Relaxed structures: InAlN2

Biaxial strain was applied to InAlN2 in the (10-10) plane. Positive strain is tensile. Indices refer to the conventional cell of the ordered crystal (R3m). The atoms and the rest of the lattice relaxed, so that the only stress is the imposed one.

InAlN2 (R3m), -1.5% biaxial strain in the (10-10) plane, relaxed in r2SCAN (VASP):
{"group": "Cm", "cell": {"a": 5.786, "b": 3.252, "c": 5.751, "beta": 110.33}, "sites": [["Al", "2a", 0.4991, 0, 0.498], ["In", "2a", 0.0009, 0, 0.9976], ["N", "2a", 0.3649, 0.5, 0.5973], ["N", "2a", 0.385, 0, 0.1571]]}

InAlN2 (R3m), -1.5% biaxial strain in the (10-10) plane, relaxed in PBEsol (Quantum ESPRESSO):
{"group": "Cm", "cell": {"a": 5.782, "b": 3.249, "c": 5.735, "beta": 110.38}, "sites": [["Al", "2a", 0.4996, 0, 0.499], ["In", "2a", 0.0011, 0, 0.9976], ["N", "2a", 0.3649, 0.5, 0.5979], ["N", "2a", 0.3844, 0, 0.1554]]}

InAlN2 (R3m), +1.5% biaxial strain in the (10-10) plane, relaxed in r2SCAN (VASP):
{"group": "Cm", "cell": {"a": 5.656, "b": 3.351, "c": 5.846, "beta": 108.1}, "sites": [["Al", "2a", 0.0011, 0.5, 0.5044], ["In", "2a", 0.0031, 0, 0.0039], ["N", "2a", 0.113, 0.5, 0.841], ["N", "2a", 0.1328, 0, 0.4008]]}

InAlN2 (R3m), +1.5% biaxial strain in the (10-10) plane, relaxed in PBEsol (Quantum ESPRESSO):
{"group": "Cm", "cell": {"a": 5.647, "b": 3.347, "c": 5.827, "beta": 108.08}, "sites": [["Al", "2a", 0.001, 0.5, 0.5034], ["In", "2a", 0.0031, 0, 0.0041], ["N", "2a", 0.1135, 0.5, 0.8426], ["N", "2a", 0.1324, 0, 0.3999]]}

InAlN2 (R3m), +3% biaxial strain in the (10-10) plane, relaxed in r2SCAN (VASP):
{"group": "Cm", "cell": {"a": 5.597, "b": 3.401, "c": 5.897, "beta": 107.04}, "sites": [["Al", "2a", 0.0011, 0.5, 0.5053], ["In", "2a", 0.0048, 0, 0.0041], ["N", "2a", 0.1121, 0.5, 0.8403], ["N", "2a", 0.1319, 0, 0.4003]]}

InAlN2 (R3m), +3% biaxial strain in the (10-10) plane, relaxed in PBEsol (Quantum ESPRESSO):
{"group": "Cm", "cell": {"a": 5.585, "b": 3.397, "c": 5.877, "beta": 106.98}, "sites": [["Al", "2a", 0.0012, 0.5, 0.5045], ["In", "2a", 0.0049, 0, 0.0044], ["N", "2a", 0.1126, 0.5, 0.8419], ["N", "2a", 0.1313, 0, 0.3992]]}

InAlN2 (R3m), +3% biaxial strain in the (10-10) plane, other dimensions held, relaxed in r2SCAN (VASP):
{"group": "Cm", "cell": {"a": 5.719, "b": 3.401, "c": 5.953, "beta": 108.68}, "sites": [["Al", "2a", 0.0006, 0.5, 0.5053], ["In", "2a", 0.0044, 0, 0.0027], ["N", "2a", 0.1131, 0.5, 0.8414], ["N", "2a", 0.1319, 0, 0.4007]]}

InAlN2 (R3m), +3% biaxial strain in the (10-10) plane, other dimensions held, relaxed in PBEsol (Quantum ESPRESSO):
{"group": "Cm", "cell": {"a": 5.712, "b": 3.397, "c": 5.935, "beta": 108.71}, "sites": [["Al", "2a", 0.0006, 0.5, 0.5043], ["In", "2a", 0.0044, 0, 0.0029], ["N", "2a", 0.1136, 0.5, 0.8431], ["N", "2a", 0.1315, 0, 0.3997]]}
